Relaxed structures: TaNb5As2P4

One point defect at a time was put into TaNb5As2P4: As vacancy (site 1 of 2); Nb vacancy (site 3 of 5); O interstitial. The perfect cell has 36 atoms. Its lattice was held, and the atoms relaxed.

TaNb5As2P4 (Cm), relaxed in r2SCAN+D3(BJ):
{"group": "Cm", "cell": {"a": 11.948, "b": 3.361, "c": 10.093, "beta": 106.26}, "sites": [["As", "2a", 0.083, 0, 0.0269], ["As", "2a", 0.3324, 0.5, 0.111], ["Nb", "2a", 0.2496, 0, 0.5829], ["Nb", "2a", 0.25, 0, 0.2589], ["Nb", "2a", 0.2501, 0, 0.9074], ["Nb", "2a", 0.4979, 0, 0.8263], ["Nb", "2a", 0.4993, 0, 0.5002], ["P", "2a", 0.0819, 0, 0.6916], ["P", "2a", 0.0826, 0, 0.3641], ["P", "2a", 0.3325, 0.5, 0.7736], ["P", "2a", 0.3329, 0.5, 0.4472], ["Ta", "2a", 0.0034, 0.5, 0.1751]]}

A neutral As vacancy (site 1 of 2) in TaNb5As2P4 (Cm), 36-atom cell, relaxed in r2SCAN:
35
Lattice="6.0102 -5.0638 -0.0021 -6.0102 -5.0638 0.0021 2.8327 0 -9.7358" pbc="T T T"
Nb -0.436 -6.751 -8.836
Nb 5.586 -5.064 -8.82
Nb -0.436 -3.377 -8.836
Nb 2.366 -5.064 -8.063
Nb 2.356 -8.442 -8.026
Nb 2.356 -1.686 -8.026
P -1.824 -5.064 -7.552
P 4.197 -6.756 -7.541
P 4.197 -3.371 -7.541
P 6.986 -5.064 -6.757
P 0.978 -6.748 -6.739
P 0.978 -3.38 -6.739
Nb -1.351 -6.751 -5.673
Nb 4.671 -5.064 -5.676
Nb -1.351 -3.376 -5.673
Nb 1.422 -8.439 -4.869
Nb 1.422 -5.064 -4.87
Nb 1.422 -1.689 -4.869
P -2.736 -5.064 -4.358
P 3.274 -6.748 -4.347
P 3.274 -3.38 -4.347
P 0.04 -6.749 -3.533
P 6.044 -5.064 -3.534
P 0.04 -3.378 -3.533
Nb -2.28 -6.749 -2.519
Nb 3.768 -5.064 -2.524
Nb -2.28 -3.378 -2.519
Ta 0.455 -8.442 -1.726
Ta 0.447 -5.064 -1.685
Ta 0.455 -1.686 -1.726
As 2.359 -6.717 -1.076
As -3.716 -5.064 -1.069
As 2.359 -3.41 -1.076
As -0.918 -6.811 -0.264
As -0.918 -3.316 -0.264

A neutral As vacancy (site 1 of 2) in TaNb5As2P4 (Cm), 36-atom cell, relaxed in PBEsol:
35
Lattice="5.9304 -5.037 -0.0162 -5.9304 -5.037 0.0162 2.818 0 -9.6841" pbc="T T T"
Nb -0.414 -6.714 -8.781
Nb 5.536 -5.037 -8.788
Nb -0.414 -3.36 -8.781
Nb 2.336 -8.405 -7.992
Nb 2.348 -5.037 -8.018
Nb 2.336 -1.669 -7.992
P 4.158 -6.721 -7.507
P -1.778 -5.037 -7.494
P 4.158 -3.353 -7.507
P 0.987 -6.715 -6.699
P 6.909 -5.037 -6.725
P 0.987 -3.359 -6.699
Nb 4.615 -5.037 -5.656
Nb -1.321 -6.718 -5.637
Nb -1.321 -3.356 -5.637
Nb 1.414 -8.394 -4.846
Nb 1.413 -5.037 -4.844
Nb 1.414 -1.68 -4.846
P 3.245 -6.711 -4.327
P -2.684 -5.037 -4.329
P 3.245 -3.363 -4.327
P 0.053 -6.719 -3.513
P 5.977 -5.037 -3.535
P 0.053 -3.355 -3.513
Nb -2.245 -6.712 -2.503
Nb 3.722 -5.037 -2.511
Nb -2.245 -3.362 -2.503
Ta 0.444 -8.408 -1.708
Ta 0.441 -5.037 -1.679
Ta 0.444 -1.666 -1.708
As 2.334 -6.689 -1.073
As -3.647 -5.037 -1.051
As 2.334 -3.385 -1.073
As -0.905 -6.769 -0.258
As -0.905 -3.305 -0.258

A neutral As vacancy (site 1 of 2) in TaNb5As2P4 (Cm), 36-atom cell, relaxed in r2SCAN+D3(BJ):
35
Lattice="5.9739 -5.0411 -0.0044 -5.9739 -5.0411 0.0044 2.8194 0 -9.6915" pbc="T T T"
Nb -0.431 -6.72 -8.796
Nb 5.562 -5.041 -8.787
Nb -0.431 -3.362 -8.796
Nb 2.343 -8.408 -7.997
Nb 2.354 -5.041 -8.026
Nb 2.343 -1.674 -7.997
P 4.174 -6.726 -7.509
P -1.809 -5.041 -7.515
P 4.174 -3.356 -7.509
P 0.977 -6.719 -6.708
P 6.947 -5.041 -6.726
P 0.977 -3.363 -6.708
Nb 4.643 -5.041 -5.652
Nb -1.34 -6.722 -5.647
Nb -1.34 -3.36 -5.647
Nb 1.415 -8.401 -4.848
Nb 1.415 -5.041 -4.847
Nb 1.415 -1.681 -4.848
P 3.257 -6.717 -4.326
P -2.717 -5.041 -4.338
P 3.257 -3.365 -4.326
P 0.042 -6.721 -3.516
P 6.011 -5.041 -3.521
P 0.042 -3.361 -3.516
Nb -2.266 -6.718 -2.506
Nb 3.748 -5.041 -2.507
Nb -2.266 -3.364 -2.506
Ta 0.448 -8.409 -1.712
Ta 0.444 -5.041 -1.677
Ta 0.448 -1.674 -1.712
As 2.345 -6.69 -1.071
As -3.691 -5.041 -1.06
As 2.345 -3.392 -1.071
As -0.914 -6.778 -0.263
As -0.914 -3.305 -0.263

A neutral Nb vacancy (site 3 of 5) in TaNb5As2P4 (Cm), 36-atom cell, relaxed in r2SCAN:
35
Lattice="6.0102 -5.0638 -0.0021 -6.0102 -5.0638 0.0021 2.8327 0 -9.7358" pbc="T T T"
Nb -0.432 -6.754 -8.816
Nb 5.551 -5.064 -8.805
Nb -0.432 -3.374 -8.816
Nb 2.42 -5.064 -8.075
Nb 2.362 -8.45 -8.038
Nb 2.362 -1.678 -8.038
P -1.815 -5.064 -7.553
P 4.214 -6.789 -7.511
P 4.214 -3.339 -7.511
P 6.952 -5.064 -6.758
P 0.99 -6.728 -6.707
P 0.99 -3.399 -6.707
Nb -1.358 -6.721 -5.678
Nb -1.358 -3.406 -5.678
Nb 1.44 -8.437 -4.858
Nb 1.44 -1.691 -4.858
Nb 1.455 -5.064 -4.807
P 3.311 -6.776 -4.377
P 3.311 -3.351 -4.377
P -2.756 -5.064 -4.346
P 0.039 -6.761 -3.562
P 5.992 -5.064 -3.559
P 0.039 -3.367 -3.562
Nb -2.275 -6.758 -2.532
Nb 3.729 -5.064 -2.548
Nb -2.275 -3.369 -2.532
Ta 0.454 -8.462 -1.722
Ta 0.456 -5.064 -1.704
Ta 0.454 -1.666 -1.722
As 2.311 -6.759 -1.082
As -3.678 -5.064 -1.072
As 2.311 -3.369 -1.082
As -0.92 -6.762 -0.262
As 5.059 -5.064 -0.271
As -0.92 -3.366 -0.262

A neutral Nb vacancy (site 3 of 5) in TaNb5As2P4 (Cm), 36-atom cell, relaxed in PBEsol:
35
Lattice="5.9304 -5.037 -0.0162 -5.9304 -5.037 0.0162 2.818 0 -9.6841" pbc="T T T"
Nb -0.414 -6.721 -8.76
Nb 5.495 -5.037 -8.776
Nb -0.414 -3.353 -8.76
Nb 2.337 -8.402 -7.985
Nb 2.395 -5.037 -8.023
Nb 2.337 -1.672 -7.985
P 4.18 -6.735 -7.454
P -1.779 -5.037 -7.5
P 4.18 -3.339 -7.454
P 0.991 -6.688 -6.668
P 6.848 -5.037 -6.718
P 0.991 -3.386 -6.668
Nb -1.328 -6.68 -5.641
Nb -1.328 -3.394 -5.641
Nb 1.433 -8.385 -4.838
Nb 1.45 -5.037 -4.792
Nb 1.433 -1.689 -4.838
P 3.302 -6.718 -4.374
P 3.302 -3.356 -4.374
P -2.71 -5.037 -4.313
P 5.908 -5.037 -3.586
P 0.055 -6.722 -3.543
P 0.055 -3.352 -3.543
Nb -2.236 -6.728 -2.518
Nb 3.685 -5.037 -2.532
Nb -2.236 -3.346 -2.518
Ta 0.448 -8.42 -1.722
Ta 0.45 -5.037 -1.694
Ta 0.448 -1.654 -1.722
As 2.29 -6.727 -1.079
As -3.611 -5.037 -1.056
As 2.29 -3.347 -1.079
As -0.905 -6.732 -0.255
As 5 -5.037 -0.271
As -0.905 -3.342 -0.255

A neutral Nb vacancy (site 3 of 5) in TaNb5As2P4 (Cm), 36-atom cell, relaxed in r2SCAN+D3(BJ):
35
Lattice="5.9739 -5.0411 -0.0044 -5.9739 -5.0411 0.0044 2.8194 0 -9.6915" pbc="T T T"
Nb -0.428 -6.725 -8.775
Nb 5.52 -5.041 -8.768
Nb -0.428 -3.357 -8.775
Nb 2.348 -8.411 -7.999
Nb 2.407 -5.041 -8.037
Nb 2.348 -1.671 -7.999
P 4.193 -6.752 -7.467
P -1.803 -5.041 -7.517
P 4.193 -3.331 -7.467
P 0.987 -6.696 -6.676
P 6.901 -5.041 -6.724
P 0.987 -3.386 -6.676
Nb -1.347 -6.69 -5.651
Nb -1.347 -3.392 -5.651
Nb 1.432 -8.398 -4.837
Nb 1.451 -5.041 -4.788
Nb 1.432 -1.685 -4.837
P 3.302 -6.738 -4.365
P 3.302 -3.344 -4.365
P -2.738 -5.041 -4.325
P 5.952 -5.041 -3.556
P 0.042 -6.73 -3.545
P 0.042 -3.353 -3.545
Nb -2.26 -6.73 -2.52
Nb 3.707 -5.041 -2.536
Nb -2.26 -3.352 -2.52
Ta 0.451 -8.425 -1.716
Ta 0.453 -5.041 -1.695
Ta 0.451 -1.657 -1.716
As 2.298 -6.729 -1.077
As -3.652 -5.041 -1.066
As 2.298 -3.353 -1.077
As -0.914 -6.733 -0.26
As 5.03 -5.041 -0.27
As -0.914 -3.349 -0.26

A neutral O interstitial in TaNb5As2P4 (Cm), 36-atom cell, relaxed in r2SCAN:
37
Lattice="6.0102 -5.0638 -0.0021 -6.0102 -5.0638 0.0021 2.8327 0 -9.7358" pbc="T T T"
O 3.788 -1.688 -9.415
Nb -0.363 -6.752 -8.777
Nb 5.501 -5.044 -8.782
Nb -0.51 -3.396 -8.78
Nb 2.339 -8.467 -8.006
Nb 2.339 -5.036 -8.006
Nb 2.264 -1.688 -8.045
P 4.151 -6.752 -7.482
P -1.83 -5.02 -7.395
P 4.181 -3.419 -7.397
P 0.969 -6.752 -6.678
P 6.938 -5.068 -6.698
P 0.928 -3.372 -6.695
Nb -1.373 -6.752 -5.629
Nb 4.625 -5.075 -5.623
Nb -1.385 -3.364 -5.621
Nb 1.388 -8.449 -4.828
Nb 1.388 -5.054 -4.828
Nb 1.388 -1.688 -4.837
P 3.212 -6.752 -4.344
P -2.771 -5.07 -4.321
P 3.239 -3.37 -4.323
P 0.017 -6.752 -3.492
P 6.019 -5.069 -3.506
P 0.008 -3.371 -3.504
Nb -2.294 -6.752 -2.483
Nb 3.695 -5.085 -2.529
Nb -2.315 -3.354 -2.527
Ta 0.422 -8.464 -1.656
Ta 0.422 -5.04 -1.656
Ta 0.359 -1.688 -1.644
As -3.662 -5.02 -1.12
As 2.349 -3.419 -1.122
As 2.276 -6.752 -1.041
As 4.942 -5.003 -0.253
As -1.068 -3.437 -0.251
As -0.921 -6.752 -0.218

A neutral O interstitial in TaNb5As2P4 (Cm), 36-atom cell, relaxed in PBEsol:
37
Lattice="5.9304 -5.037 -0.0162 -5.9304 -5.037 0.0162 2.818 0 -9.6841" pbc="T T T"
O 3.75 -1.679 -9.375
Nb -0.332 -6.716 -8.718
Nb 5.44 -5.017 -8.742
Nb -0.491 -3.378 -8.726
Nb 2.323 -8.426 -7.961
Nb 2.323 -5.006 -7.961
Nb 2.243 -1.679 -7.996
P 4.112 -6.716 -7.443
P 4.142 -3.389 -7.366
P -1.788 -5.006 -7.35
P 6.861 -5.039 -6.67
P 0.93 -3.356 -6.654
P 0.981 -6.716 -6.634
Nb -1.341 -6.716 -5.591
Nb 4.572 -5.046 -5.603
Nb -1.358 -3.349 -5.586
Nb 1.38 -8.405 -4.804
Nb 1.38 -5.027 -4.804
Nb 1.378 -1.679 -4.812
P 3.183 -6.716 -4.329
P -2.721 -5.044 -4.29
P 3.209 -3.351 -4.306
P 0.034 -6.716 -3.473
P 5.949 -5.039 -3.506
P 0.019 -3.356 -3.49
Nb -2.256 -6.716 -2.462
Nb 3.65 -5.058 -2.525
Nb -2.281 -3.337 -2.509
Ta 0.421 -8.421 -1.649
Ta 0.421 -5.011 -1.649
Ta 0.35 -1.679 -1.65
As -3.602 -5.003 -1.094
As 2.329 -3.392 -1.11
As 2.262 -6.716 -1.037
As 4.875 -4.976 -0.261
As -0.897 -6.716 -0.21
As -1.055 -3.419 -0.245

A neutral O interstitial in TaNb5As2P4 (Cm), 36-atom cell, relaxed in r2SCAN+D3(BJ):
37
Lattice="5.9739 -5.0411 -0.0044 -5.9739 -5.0411 0.0044 2.8194 0 -9.6915" pbc="T T T"
O 3.767 -1.68 -9.375
Nb -0.352 -6.721 -8.734
Nb 5.469 -5.021 -8.744
Nb -0.505 -3.381 -8.74
Nb 2.328 -8.43 -7.97
Nb 2.328 -5.013 -7.97
Nb 2.249 -1.68 -8.005
P 4.129 -6.721 -7.448
P -1.816 -5.001 -7.361
P 4.158 -3.401 -7.365
P 6.898 -5.044 -6.669
P 0.924 -3.358 -6.664
P 0.969 -6.721 -6.645
Nb -1.362 -6.721 -5.602
Nb 4.598 -5.052 -5.599
Nb -1.375 -3.35 -5.595
Nb 1.381 -8.412 -4.806
Nb 1.381 -5.031 -4.806
Nb 1.381 -1.68 -4.815
P 3.194 -6.721 -4.326
P -2.752 -5.047 -4.3
P 3.222 -3.354 -4.304
P 0.021 -6.721 -3.476
P 5.983 -5.045 -3.494
P 0.01 -3.357 -3.489
Nb -2.279 -6.721 -2.469
Nb 3.673 -5.062 -2.518
Nb -2.301 -3.339 -2.514
Ta 0.421 -8.427 -1.648
Ta 0.421 -5.016 -1.648
Ta 0.355 -1.68 -1.642
As -3.637 -5.001 -1.11
As 2.336 -3.401 -1.115
As 2.266 -6.721 -1.036
As 4.912 -4.981 -0.254
As -0.912 -6.721 -0.216
As -1.062 -3.421 -0.249
